Relaxed structures: ZrNH

Films of ZrNH with (110) faces were cut to different thicknesses. Each has the bulk's composition, and bare surfaces. The in-plane lattice was held at the bulk's, and all atoms relaxed.

ZrNH (F-43m), relaxed in HSE06:
{"group": "F-43m", "cell": {"a": 4.986}, "sites": [["H", "4c", 0.25, 0.25, 0.25], ["N", "4d", 0.25, 0.25, 0.75], ["Zr", "4a", 0, 0, 0]]}

The (110) surface of ZrNH (F-43m), 3.5 Å film, relaxed in HSE06:
6
Lattice="4.9865 0 0 0 3.526 0 0 0 14.7587" pbc="T T F"
H 1.227 0 6.308
N 3.642 0 6.558
Zr 2.611 1.763 6.804
Zr 0.118 0 7.955
N 1.149 1.763 8.201
H 3.72 1.763 8.451

The (110) surface of ZrNH (F-43m), 3.5 Å film, relaxed in PBEsol:
6
Lattice="4.9744 0 0 0 3.5174 0 0 0 14.7587" pbc="T T F"
H 1.224 0 6.319
N 3.637 0 6.543
Zr 2.601 1.759 6.8
Zr 0.114 0 7.959
N 1.15 1.759 8.216
H 3.711 1.759 8.44

The (110) surface of ZrNH (F-43m), 3.5 Å film, relaxed in r2SCAN:
6
Lattice="5.0065 0 0 0 3.5401 0 0 0 14.7587" pbc="T T F"
H 1.231 0 6.311
N 3.657 0 6.553
Zr 2.621 1.77 6.802
Zr 0.118 0 7.956
N 1.154 1.77 8.206
H 3.735 1.77 8.448

The (110) surface of ZrNH (F-43m), 5.3 Å film, relaxed in HSE06:
9
Lattice="4.9865 0 0 0 3.526 0 0 0 16.5174" pbc="T T F"
H 1.33 0 5.971
N 3.655 0 6.633
Zr 2.553 1.763 6.62
Zr 4.919 0 8.259
N 1.243 1.763 8.259
H 3.695 1.763 8.259
N 3.655 0 9.884
Zr 2.553 1.763 9.897
H 1.33 0 10.546

The (110) surface of ZrNH (F-43m), 5.3 Å film, relaxed in PBEsol:
9
Lattice="4.9744 0 0 0 3.5174 0 0 0 16.5174" pbc="T T F"
H 1.3 0 6.071
N 3.659 0 6.621
Zr 2.555 1.759 6.633
Zr 4.938 0 8.259
N 1.232 1.759 8.259
H 3.675 1.759 8.259
N 3.659 0 9.897
Zr 2.555 1.759 9.884
H 1.3 0 10.446

The (110) surface of ZrNH (F-43m), 5.3 Å film, relaxed in r2SCAN:
9
Lattice="5.0065 0 0 0 3.5401 0 0 0 16.5174" pbc="T T F"
H 1.339 0 5.967
N 3.671 0 6.626
Zr 2.562 1.77 6.614
Zr 4.939 0 8.259
N 1.246 1.77 8.259
H 3.704 1.77 8.259
N 3.671 0 9.891
Zr 2.562 1.77 9.904
H 1.339 0 10.551

The (110) surface of ZrNH (F-43m), 7.0 Å film, relaxed in HSE06:
12
Lattice="4.9865 0 0 0 3.526 0 0 0 18.2761" pbc="T T F"
H 1.238 0 6.255
N 3.655 0 6.575
Zr 2.573 1.763 6.698
Zr 0.009 0 8.12
H 3.74 1.763 8.231
N 1.25 1.763 8.277
H 1.247 0 10.045
N 3.744 0 9.999
Zr 2.502 1.763 10.156
Zr 0.08 0 11.578
N 1.162 1.763 11.702
H 3.731 1.763 12.021

The (110) surface of ZrNH (F-43m), 7.0 Å film, relaxed in PBEsol:
12
Lattice="4.9744 0 0 0 3.5174 0 0 0 18.2761" pbc="T T F"
H 1.233 0 6.289
N 3.652 0 6.565
Zr 2.567 1.759 6.704
Zr 0.016 0 8.122
H 3.724 1.759 8.244
N 1.244 1.759 8.285
H 1.236 0 10.032
N 3.732 0 9.992
Zr 2.503 1.759 10.154
Zr 0.079 0 11.572
N 1.165 1.759 11.711
H 3.72 1.759 11.988

The (110) surface of ZrNH (F-43m), 7.0 Å film, relaxed in r2SCAN:
12
Lattice="5.0065 0 0 0 3.5401 0 0 0 18.2761" pbc="T T F"
H 1.244 0 6.253
N 3.671 0 6.562
Zr 2.584 1.77 6.688
Zr 0.011 0 8.113
H 3.752 1.77 8.224
N 1.254 1.77 8.274
N 3.757 0 10.002
H 1.248 0 10.052
Zr 2.514 1.77 10.163
Zr 0.08 0 11.588
N 1.168 1.77 11.714
H 3.748 1.77 12.023

The (110) surface of ZrNH (F-43m), 8.8 Å film, relaxed in HSE06:
15
Lattice="4.9865 0 0 0 3.526 0 0 0 20.0348" pbc="T T F"
H 1.266 0 6.161
N 3.659 0 6.602
Zr 2.569 1.763 6.664
Zr 4.977 0 8.188
N 1.229 1.763 8.247
H 3.694 1.763 8.253
H 1.322 0 10.017
N 3.794 0 10.017
Zr 2.483 1.763 10.017
Zr 4.977 0 11.847
N 1.229 1.763 11.788
H 3.694 1.763 11.782
N 3.659 0 13.433
Zr 2.569 1.763 13.371
H 1.266 0 13.873

The (110) surface of ZrNH (F-43m), 8.8 Å film, relaxed in PBEsol:
15
Lattice="4.9744 0 0 0 3.5174 0 0 0 20.0348" pbc="T T F"
H 1.249 0 6.223
N 3.655 0 6.589
Zr 2.56 1.759 6.676
Zr 0 0 8.185
N 1.224 1.759 8.258
H 3.686 1.759 8.258
H 1.312 0 10.017
N 3.787 0 10.017
Zr 2.486 1.759 10.017
Zr 0 0 11.849
N 1.224 1.759 11.777
H 3.686 1.759 11.777
N 3.655 0 13.446
Zr 2.56 1.759 13.359
H 1.249 0 13.812

The (110) surface of ZrNH (F-43m), 8.8 Å film, relaxed in r2SCAN:
15
Lattice="5.0065 0 0 0 3.5401 0 0 0 20.0348" pbc="T T F"
H 1.273 0 6.155
N 3.675 0 6.586
Zr 2.578 1.77 6.651
Zr 4.998 0 8.178
N 1.231 1.77 8.24
H 3.703 1.77 8.245
H 1.335 0 10.017
N 3.813 0 10.017
Zr 2.493 1.77 10.017
N 1.231 1.77 11.795
H 3.703 1.77 11.79
Zr 4.998 0 11.856
N 3.675 0 13.449
Zr 2.578 1.77 13.384
H 1.273 0 13.88
